Relaxed structures: Zr5IrGa2

In Zr5IrGa2, a fraction x of the Zr atoms was replaced by V. Every composition used one cell of 8 atoms with 5 of these sites, and the atoms and the lattice relaxed.

Zr4VIrGa2 (I4/mmm), relaxed in PBEsol:
{"group": "I4/mmm", "cell": {"a": 4.685, "c": 12.96}, "sites": [["Ga", "4e", 0, 0, 0.2435], ["Ir", "2b", 0, 0, 0.5], ["V", "2a", 0, 0, 0], ["Zr", "8g", 0, 0.5, 0.1207]]}

Zr2V3IrGa2 (Imm2), spin-polarized, relaxed in PBEsol:
{"group": "Imm2", "cell": {"a": 4.399, "b": 4.518, "c": 12.502}, "sites": [["Ga", "2a", 0, 0, 0.2364], ["Ga", "2a", 0, 0, 0.7432], ["Ir", "2a", 0, 0, 0.5222], ["V", "2b", 0, 0.5, 0.125], ["V", "2b", 0, 0.5, 0.375], ["V", "2b", 0, 0.5, 0.6197], ["Zr", "2a", 0, 0, 0.0062], ["Zr", "2b", 0, 0.5, 0.8724]]}

ZrV4IrGa2 (I4/mmm), relaxed in PBEsol:
{"group": "I4/mmm", "cell": {"a": 4.542, "c": 11.045}, "sites": [["Ga", "4e", 0, 0, 0.2545], ["Ir", "2b", 0, 0, 0.5], ["V", "8g", 0, 0.5, 0.1316], ["Zr", "2a", 0, 0, 0]]}

V5IrGa2 (I4/mmm), relaxed in PBEsol:
{"group": "I4/mmm", "cell": {"a": 4.394, "c": 11.056}, "sites": [["Ga", "4e", 0, 0, 0.2483], ["Ir", "2b", 0, 0, 0.5], ["V", "2a", 0, 0, 0], ["V", "8g", 0, 0.5, 0.124]]}
